Relaxed structures: Y3Sc2In2N7

In Y3Sc2In2N7, every In atom was replaced by Al or Ga. Each began in the structure of Y3Sc2In2N7, and the atoms and the lattice relaxed within its symmetry.

Y3Sc2In2N7 (I4/mmm), relaxed in r2SCAN+D3(BJ):
{"group": "I4/mmm", "cell": {"a": 3.347, "c": 32.753}, "sites": [["In", "4e", 0, 0, 0.0726], ["N", "2a", 0, 0, 0], ["N", "4e", 0, 0, 0.1413], ["N", "4e", 0, 0, 0.289], ["N", "4e", 0, 0, 0.4266], ["Sc", "4e", 0, 0, 0.3595], ["Y", "2b", 0, 0, 0.5], ["Y", "4e", 0, 0, 0.2119]]}

Y3Sc2In2N7 (I4/mmm), relaxed in HSE12s:
{"group": "I4/mmm", "cell": {"a": 3.342, "c": 32.669}, "sites": [["In", "4e", 0, 0, 0.0725], ["N", "2a", 0, 0, 0], ["N", "4e", 0, 0, 0.1409], ["N", "4e", 0, 0, 0.2892], ["N", "4e", 0, 0, 0.4268], ["Sc", "4e", 0, 0, 0.3598], ["Y", "2b", 0, 0, 0.5], ["Y", "4e", 0, 0, 0.2118]]}

Y3Sc2Al2N7 (I4/mmm), unstable to distortion according to a learned potential, relaxed in r2SCAN+D3(BJ):
{"group": "I4/mmm", "cell": {"a": 3.283, "c": 31.534}, "sites": [["Al", "4e", 0, 0, 0.071], ["N", "2a", 0, 0, 0], ["N", "4e", 0, 0, 0.1336], ["N", "4e", 0, 0, 0.2901], ["N", "4e", 0, 0, 0.4288], ["Sc", "4e", 0, 0, 0.364], ["Y", "2b", 0, 0, 0.5], ["Y", "4e", 0, 0, 0.21]]}

Y3Sc2Al2N7 (I4/mmm), unstable to distortion according to a learned potential, relaxed in HSE12s:
{"group": "I4/mmm", "cell": {"a": 3.278, "c": 31.491}, "sites": [["Al", "4e", 0, 0, 0.0709], ["N", "2a", 0, 0, 0], ["N", "4e", 0, 0, 0.1335], ["N", "4e", 0, 0, 0.2902], ["N", "4e", 0, 0, 0.429], ["Sc", "4e", 0, 0, 0.3644], ["Y", "2b", 0, 0, 0.5], ["Y", "4e", 0, 0, 0.2098]]}

Y3Sc2Ga2N7 (I4/mmm), unstable to distortion according to a learned potential, relaxed in r2SCAN+D3(BJ):
{"group": "I4/mmm", "cell": {"a": 3.308, "c": 31.734}, "sites": [["Ga", "4e", 0, 0, 0.0715], ["N", "2a", 0, 0, 0], ["N", "4e", 0, 0, 0.1358], ["N", "4e", 0, 0, 0.2897], ["N", "4e", 0, 0, 0.4283], ["Sc", "4e", 0, 0, 0.3634], ["Y", "2b", 0, 0, 0.5], ["Y", "4e", 0, 0, 0.2105]]}

Y3Sc2Ga2N7 (I4/mmm), unstable to distortion according to a learned potential, relaxed in HSE12s:
{"group": "I4/mmm", "cell": {"a": 3.302, "c": 31.676}, "sites": [["Ga", "4e", 0, 0, 0.0713], ["N", "2a", 0, 0, 0], ["N", "4e", 0, 0, 0.1355], ["N", "4e", 0, 0, 0.2899], ["N", "4e", 0, 0, 0.4285], ["Sc", "4e", 0, 0, 0.3638], ["Y", "2b", 0, 0, 0.5], ["Y", "4e", 0, 0, 0.2103]]}

Y3Sc2Ga2N7 (I4/mmm), held on the lattice of Y3Sc2In2N7, relaxed in HSE06:
{"group": "I4/mmm", "cell": {"a": 3.35, "c": 32.748}, "sites": [["Ga", "4e", 0, 0, 0.0719], ["N", "2a", 0, 0, 0], ["N", "4e", 0, 0, 0.135], ["N", "4e", 0, 0, 0.2906], ["N", "4e", 0, 0, 0.4285], ["Sc", "4e", 0, 0, 0.3648], ["Y", "2b", 0, 0, 0.5], ["Y", "4e", 0, 0, 0.2096]]}

Y3Sc2Ga2N7 (I4/mmm), held on the lattice of Y3Sc2In2N7, relaxed in r2SCAN+D3(BJ):
{"group": "I4/mmm", "cell": {"a": 3.347, "c": 32.753}, "sites": [["Ga", "4e", 0, 0, 0.0721], ["N", "2a", 0, 0, 0], ["N", "4e", 0, 0, 0.1353], ["N", "4e", 0, 0, 0.2903], ["N", "4e", 0, 0, 0.4283], ["Sc", "4e", 0, 0, 0.3644], ["Y", "2b", 0, 0, 0.5], ["Y", "4e", 0, 0, 0.2099]]}

Y3Sc2Ga2N7 (I4/mmm), held on the lattice of Y3Sc2In2N7, relaxed in HSE12s:
{"group": "I4/mmm", "cell": {"a": 3.342, "c": 32.669}, "sites": [["Ga", "4e", 0, 0, 0.0718], ["N", "2a", 0, 0, 0], ["N", "4e", 0, 0, 0.1348], ["N", "4e", 0, 0, 0.2907], ["N", "4e", 0, 0, 0.4286], ["Sc", "4e", 0, 0, 0.365], ["Y", "2b", 0, 0, 0.5], ["Y", "4e", 0, 0, 0.2096]]}
